Relaxed structures: TaSn2Se6

Biaxial strain was applied to TaSn2Se6 in the (0001) plane. Positive strain is tensile. The atoms and the rest of the lattice relaxed, so that the only stress is the imposed one.

TaSn2Se6 (P-3m1), +1% biaxial strain in the (0001) plane, relaxed in PBE+D3(BJ) (VASP):
{"group": "P-3m1", "cell": {"a": 3.746, "c": 18.075}, "sites": [["Se", "2d", "1/3", "2/3", 0.2399], ["Se", "2d", "1/3", "2/3", 0.5801], ["Se", "2d", "1/3", "2/3", 0.915], ["Sn", "2c", 0, 0, 0.33], ["Ta", "1a", 0, 0, 0]]}

TaSn2Se6 (P-3m1), +2% biaxial strain in the (0001) plane, relaxed in PBE+D3(BJ) (VASP):
{"group": "P-3m1", "cell": {"a": 3.783, "c": 17.936}, "sites": [["Se", "2d", "1/3", "2/3", 0.2402], ["Se", "2d", "1/3", "2/3", 0.5798], ["Se", "2d", "1/3", "2/3", 0.9153], ["Sn", "2c", 0, 0, 0.3302], ["Ta", "1a", 0, 0, 0]]}

TaSn2Se6 (P-3m1), +3% biaxial strain in the (0001) plane, relaxed in PBE+D3(BJ) (VASP):
{"group": "P-3m1", "cell": {"a": 3.82, "c": 17.79}, "sites": [["Se", "2d", "1/3", "2/3", 0.2405], ["Se", "2d", "1/3", "2/3", 0.5795], ["Se", "2d", "1/3", "2/3", 0.9155], ["Sn", "2c", 0, 0, 0.3305], ["Ta", "1a", 0, 0, 0]]}

TaSn2Se6 (P-3m1), +3% biaxial strain in the (0001) plane, other dimensions held, relaxed in PBE+D3(BJ) (VASP):
{"group": "P-3m1", "cell": {"a": 3.82, "c": 18.204}, "sites": [["Se", "2d", "1/3", "2/3", 0.2414], ["Se", "2d", "1/3", "2/3", 0.5821], ["Se", "2d", "1/3", "2/3", 0.9172], ["Sn", "2c", 0, 0, 0.3297], ["Ta", "1a", 0, 0, 0]]}
